Crystal record: V2Ru3FeGa2 (Pn-3m)

The starting structure is that of V2MnCo3Ga2 (Pn-3m), with Mn replaced by Fe, and Co replaced by Ru.

VASP relaxed the atoms and the lattice in PBE, with PBE PAW potentials (V_pv, Fe_pv, Ga_d, Ru_pv), a 520 eV cutoff, Gaussian smearing of 0.1 eV and 5×5×5 k-points along the computed cell's own vectors. The spins are collinear and spin–orbit coupling is left out, so no moment has an orbital part. An atom's moment is the part within a sphere round it, so the atoms' moments needn't add up to the cell's.

Computing times, on virtual CPUs of a shared Intel Xeon server
Method | k-points | Work | Runs | Total CPU time
PBE (VASP) | 5×5×5 | 1 cell of 16 atoms, relaxed | 4 | 70 min
A total includes any relaxation, mostly from another method's geometry, and further runs for band edges, spin states, other properties or references, whose cells and meshes can differ.

The PBE formation energy is against the pure elements, each relaxed by the same method, and has no fitted corrections. In a test on known compounds, such values lay typically 0.05 eV per atom from measured enthalpies, and over 0.18 in one case of ten. It doesn't show whether the crystal is stable against other compounds.

Net spin moment of the 16-atom cell: PBE gives 0.00 μB
Formation energy: PBE gives −0.381 eV/atom
Volume: PBE gives 13.24 Å³ per atom

In PBE the state given has no atom with a moment of 0.1 μB or more, and no gap or one of under 0.1 eV. Its spins started with sizes of 2.5 μB on V and 3 μB on Fe. The crystal was first relaxed from a start with parallel spins, and two other patterns of signs were then tried at that geometry. Both ended with much the same moments as the first. An order that wasn't tried may lie lower. The relaxation kept the symmetry of the atoms and their starting spins. Any distortions of under 0.02 Å were then averaged out.

The crystal is cubic, Pn-3m (No. 224, origin choice 1), with a = 5.961 Å. These and the sites are of the conventional cell, and the computed one has 16 atoms.

Element | Site | Position | Spin moment in PBE (μB)
V | 4b | 1/4, 1/4, 1/4 | 0.00
Fe | 2a | 0, 0, 0 | 0.00
Ga | 4c | 1/4, 1/4, 3/4 | 0.00
Ru | 6d | 0, 0, 1/2 | 0.00